Relaxed structures: Hf2ZrTiSi8

In Hf2ZrTiSi8, one Si atom in 16 (site 6 of 8) was replaced by Ga or As. All runs used one cell of 24 atoms, in which the atoms and the lattice relaxed.

Hf2ZrTiSi8 (Pm), relaxed in LDA (VASP):
{"group": "Pm", "cell": {"a": 7.208, "b": 3.602, "c": 7.293, "beta": 104.28}, "sites": [["Hf", "1a", 0.051, 0, 0.2054], ["Hf", "1b", 0.9466, 0.5, 0.7901], ["Si", "1a", 0.2258, 0, 0.8967], ["Si", "1a", 0.3765, 0, 0.4908], ["Si", "1a", 0.7227, 0, 0.8978], ["Si", "1a", 0.8705, 0, 0.495], ["Si", "1b", 0.1229, 0.5, 0.4968], ["Si", "1b", 0.2899, 0.5, 0.12], ["Si", "1b", 0.6233, 0.5, 0.4893], ["Si", "1b", 0.7703, 0.5, 0.1212], ["Ti", "1a", 0.5526, 0, 0.2088], ["Zr", "1b", 0.448, 0.5, 0.7881]]}

Ga substituting for Si (site 6 of 8) in Hf2ZrTiSi8 (Pm), 1 in 16, relaxed in LDA (VASP):
24
Lattice="0 -7.2262 0 7.2878 0 0.0389 -1.823 3.6131 6.992" pbc="T T T"
Hf 1.419 -5.448 0.401
Hf 1.419 -1.778 0.401
Si 3.432 -3.613 0.918
Si 3.445 0 0.929
Si 5.976 -5.418 1.637
Si 5.976 -1.808 1.637
Si 0.239 -3.613 1.92
Si 0.223 0 1.963
Si 3.034 -5.418 2.655
Si 3.034 -1.808 2.655
Ti 4.944 0 3.148
Ti 4.958 -3.613 3.166
Zr 0.536 -1.834 3.845
Zr 0.536 1.834 3.845
Si 2.575 -3.613 4.376
Si 2.557 0 4.374
Si 5.146 -1.795 5.009
Si 5.146 1.795 5.009
Si -0.664 -3.613 5.414
Ga -0.575 0 5.447
Si 2.058 -1.815 6.147
Si 2.058 1.815 6.147
Hf 4.063 -3.613 6.663
Hf 4.04 0 6.667

As substituting for Si (site 6 of 8) in Hf2ZrTiSi8 (Pm), 1 in 16, relaxed in LDA (VASP):
24
Lattice="0 -7.2139 0 7.319 0 0.0511 -1.819 3.607 6.9805" pbc="T T T"
Hf 1.458 -5.419 0.392
Hf 1.458 -1.795 0.392
Si 3.474 -3.607 0.936
Si 3.467 0 0.936
Si 6.037 -5.41 1.65
Si 6.037 -1.804 1.65
Si 0.264 -3.607 1.946
Si 0.259 0 1.95
Si 3.059 -5.411 2.652
Si 3.059 -1.803 2.652
Ti 4.983 -3.607 3.137
Ti 4.981 0 3.166
Zr 0.569 -1.808 3.875
Zr 0.569 1.808 3.875
Si 2.598 -3.607 4.382
Si 2.605 0 4.384
Si 5.026 -1.838 4.959
Si 5.026 1.838 4.959
Si -0.691 -3.607 5.398
As -0.643 0 5.421
Si 2.105 -1.805 6.161
Si 2.105 1.805 6.161
Hf 4.092 -3.607 6.684
Hf 4.103 0 6.664
